Relaxed structures: RhCu2Al6

In RhCu2Al6, every Rh atom was replaced by Ag or Ir. Each began in the structure of RhCu2Al6, and the atoms and the lattice relaxed within its symmetry.

RhCu2Al6 (P2/m), unstable to distortion according to a learned potential, relaxed in PBEsol (VASP):
{"group": "P2/m", "cell": {"a": 5.048, "b": 4.183, "c": 6.905, "beta": 94.22}, "sites": [["Al", "1d", 0.5, 0, 0], ["Al", "1h", 0.5, 0.5, 0.5], ["Al", "2m", 0.1626, 0, 0.6674], ["Al", "2n", 0.2192, 0.5, 0.1366], ["Cu", "2m", 0.3317, 0, 0.3385], ["Rh", "1a", 0, 0, 0]]}

AgCu2Al6 (P2/m), unstable to distortion according to a learned potential, relaxed in PBEsol (VASP):
{"group": "P2/m", "cell": {"a": 5.118, "b": 4.322, "c": 6.959, "beta": 95.7}, "sites": [["Ag", "1a", 0, 0, 0], ["Al", "1d", 0.5, 0, 0], ["Al", "1h", 0.5, 0.5, 0.5], ["Al", "2m", 0.1714, 0, 0.657], ["Al", "2n", 0.2694, 0.5, 0.1289], ["Cu", "2m", 0.3307, 0, 0.3336]]}

IrCu2Al6 (P2/m), unstable to distortion according to a learned potential, relaxed in PBEsol (VASP):
{"group": "P2/m", "cell": {"a": 5.06, "b": 4.215, "c": 6.901, "beta": 94.64}, "sites": [["Al", "1d", 0.5, 0, 0], ["Al", "1h", 0.5, 0.5, 0.5], ["Al", "2m", 0.1622, 0, 0.6663], ["Al", "2n", 0.2235, 0.5, 0.133], ["Cu", "2m", 0.3331, 0, 0.3402], ["Ir", "1a", 0, 0, 0]]}
